Relaxed structures: MgSnZn2O4

In MgSnZn2O4, every Mg atom was replaced by Ca, Cu or Cd. Each began in the structure of MgSnZn2O4, and the atoms and the lattice relaxed within its symmetry.

CdSnZn2O4 (C2/m), held on the lattice of MgSnZn2O4, relaxed in PBE (VASP):
{"group": "C2/m", "cell": {"a": 10.279, "b": 3.087, "c": 6.227, "beta": 96.3}, "sites": [["Cd", "2a", 0, 0, 0], ["O", "4i", 0.1378, 0, 0.3283], ["O", "4i", 0.1384, 0.5, 0.8686], ["Sn", "2d", 0, 0.5, 0.5], ["Zn", "4i", 0.2425, 0.5, 0.2167]]}
